Relaxed structures: RbKMg2F6

Biaxial strain was applied to RbKMg2F6 in the (001) plane. Positive strain is tensile. The atoms and the rest of the lattice relaxed, so that the only stress is the imposed one.

RbKMg2F6 (P4/mmm), -0.8% biaxial strain in the (001) plane, relaxed in PBEsol (VASP):
{"group": "P4/mmm", "cell": {"a": 3.988, "c": 8.082}, "sites": [["F", "1c", 0.5, 0.5, 0], ["F", "1d", 0.5, 0.5, 0.5], ["F", "4i", 0, 0.5, 0.2448], ["K", "1a", 0, 0, 0], ["Mg", "2h", 0.5, 0.5, 0.247], ["Rb", "1b", 0, 0, 0.5]]}

RbKMg2F6 (P4/mmm), -1.6% biaxial strain in the (001) plane, relaxed in PBEsol (VASP):
{"group": "P4/mmm", "cell": {"a": 3.956, "c": 8.127}, "sites": [["F", "1c", 0.5, 0.5, 0], ["F", "1d", 0.5, 0.5, 0.5], ["F", "4i", 0, 0.5, 0.2447], ["K", "1a", 0, 0, 0], ["Mg", "2h", 0.5, 0.5, 0.2468], ["Rb", "1b", 0, 0, 0.5]]}

RbKMg2F6 (P4/mmm), -2.4% biaxial strain in the (001) plane, relaxed in PBEsol (VASP):
{"group": "P4/mmm", "cell": {"a": 3.924, "c": 8.173}, "sites": [["F", "1c", 0.5, 0.5, 0], ["F", "1d", 0.5, 0.5, 0.5], ["F", "4i", 0, 0.5, 0.2446], ["K", "1a", 0, 0, 0], ["Mg", "2h", 0.5, 0.5, 0.2467], ["Rb", "1b", 0, 0, 0.5]]}

RbKMg2F6 (P4/mmm), -2.4% biaxial strain in the (001) plane, other dimensions held, relaxed in PBEsol (VASP):
{"group": "P4/mmm", "cell": {"a": 3.924, "c": 8.04}, "sites": [["F", "1c", 0.5, 0.5, 0], ["F", "1d", 0.5, 0.5, 0.5], ["F", "4i", 0, 0.5, 0.2446], ["K", "1a", 0, 0, 0], ["Mg", "2h", 0.5, 0.5, 0.247], ["Rb", "1b", 0, 0, 0.5]]}
